Tetragonal ZrV2CuN from first principles

ZrV2CuN was modelled from ZrTi2AgN (P4/mmm) by replacing Ag by Cu, then replacing Ti by V.

Our DFT code relaxed the cell in r2SCAN, with our DFT code's soft PAW datasets, plane waves to 500 eV, Gaussian smearing of 0.1 eV. That geometry also served for RPA@r2SCAN (VASP). A copy was also relaxed with the hybrid HSE06 (our DFT code) and PBEsol (our DFT code).

Computing times, on virtual CPUs of a shared AMD EPYC server
Method | k-points | One run
r2SCAN (our DFT code) | 9×9×9 | 25 s on 1 CPU
PBEsol (our DFT code) | 9×9×9 | 16 s on 1 CPU
mBEEF (VASP) | 9×9×9 | not given
r2SCAN+SOC (our DFT code) | 9×9×9 | 52 s on 1 CPU
HSE06 (our DFT code) | 7×7×7 | 30 s on 2 CPUs
RPA@r2SCAN (VASP) | n/a | not given
PBEsol+DMFT (w2dynamics) | 14×14×12 | not given
One run is the wall time to compute the 5-atom cell from scratch, at fixed geometry with those k-points, plus any analysis of its bands, orbitals and charges, which differs between methods. The RPA's time for a cell covers about twenty starts of its program, on the primitive cell and several k-meshes, which count as one run. DMFT's k-points and times are for primitive cells, which can have fewer atoms, and one run covers its bands and all the iterations of its loop.

A machine-learned potential finds that this structure, once disturbed, distorts and gains at least 87 meV per atom. The RPA's numerical error is about 5 meV per atom in a crystal with a clear gap and 15 in one without, or at times three times that, so it doesn't resolve smaller differences. HSE06 tends to make a metal's bands too wide and its moments too large, so a GGA is often nearer to measurement. The density of states is a broadened average over interpolated bands, and can be 20% or more from the value at the Fermi level itself.

The crystal is tetragonal (P4/mmm). Its primitive cell in POSCAR format:
ZrV2CuN
1.0
2.7479 0 2.7479
2.7479 0 -2.7479
0 4.4434 0
N V Zr Cu
1 2 1 1
Direct
0 0 0.5
0 0.5 0.5
0.5 0 0.5
0 0 0
0.5 0.5 0

At 0 K, r2SCAN finds no imaginary vibration at the zone centre, though HSE06 finds it unstable against strain.

Property | Method and value
Formation energy (eV/atom) | r2SCAN gives −0.616, HSE06 gives −0.591, PBEsol gives −0.626, RPA@r2SCAN gives −0.572
Volume per atom (Å³) | r2SCAN gives 13.42, HSE06 gives 13.28, PBEsol gives 13.15
Bulk modulus (GPa) | PBEsol gives 202
Density of states at E_F (states/eV per atom) | r2SCAN gives 0.62, HSE06 gives 0.40, PBEsol gives 0.68
Shear modulus (GPa) | PBEsol gives 83
Debye temperature from elasticity (K) | PBEsol gives 493

It has no band gap in r2SCAN, and the states at the Fermi level are mainly V d. It has none in HSE06 either. Dynamical mean-field theory (PBEsol+DMFT in w2dynamics; U = 5.8 eV and J = 0.64 eV on V d; a static U of 6 eV on N p) describes the paramagnet at 600 K. Such results depend on U and J, and some true Mott insulators stay metals. The paramagnet is a Fermi liquid. It has a mass enhancement of 1.5 and no large unscreened d moment.